Computed properties of Cs2AgAuBr6 (I4/mmm)

This crystal was modelled from Cs2AgAuCl6 (I4/mmm) by replacing Cl by Br.

How was it computed?
r2SCAN: meta-GGA DFT (VASP), gave the structure
HSE06@PBE: hybrid DFT (GPAW), at the r2SCAN geometry

Computing times, on virtual CPUs of a shared Intel Xeon server
Method | k-points | One run
r2SCAN (VASP) | 5×5×5 | not given
r2SCAN (GPAW) | 5×5×5 | 13 min on 8 CPUs
rSCAN (Quantum ESPRESSO) | 5×5×5 | not given
HSE06@PBE (GPAW) | 3×3×3 | 3.5 min on 4 CPUs
One run is the wall time to compute the 10-atom cell from scratch, at fixed geometry with those k-points, plus any analysis of its bands, orbitals and charges, which differs between methods.

The formation energy's elemental references include the Br2 molecule.

Where are the atoms?
The crystal is tetragonal (I4/mmm). Its primitive cell in JSON:
{"lattice_angstrom": [[5.8282, -3.8406, 3.8406], [5.8282, 3.8406, -3.8406], [-5.8282, 3.8406, 3.8406]], "species": ["Br", "Br", "Br", "Br", "Br", "Br", "Ag", "Cs", "Cs", "Au"], "fractional": [[0.2841, 0.2841, 0.0], [0.7708, 0.2292, 0.0], [0.2292, 0.7708, 0.0], [0.7708, 0.7708, 0.5415], [0.7159, 0.7159, 0.0], [0.2292, 0.2292, 0.4585], [0.5, 0.5, 0.0], [0.75, 0.25, 0.5], [0.25, 0.75, 0.5], [0.0, 0.0, 0.0]]}

What does the calculation predict?
Band gap (eV): r2SCAN gives 0.61, HSE06@PBE gives 1.26
Formation energy (eV/atom): r2SCAN gives −1.200
Volume per atom (Å³): r2SCAN gives 34.39
Harmonic-mean electron mass (m_e): r2SCAN gives 0.322

In r2SCAN the gap is indirect; the valence edge is mainly Br p and Ag d; the conduction edge is mainly Br p and Au d. Local-orbital optB88-vdW in the program SIESTA disagrees on the band gap, giving 0.00 eV. The machine-learned potential MACE-MPA-0 disagrees on the volume per atom, giving 37.03 Å³.

What is known of its stability?
At 0 K, the machine-learned potential MACE-MPA-0 finds almost no stiffness against one strain.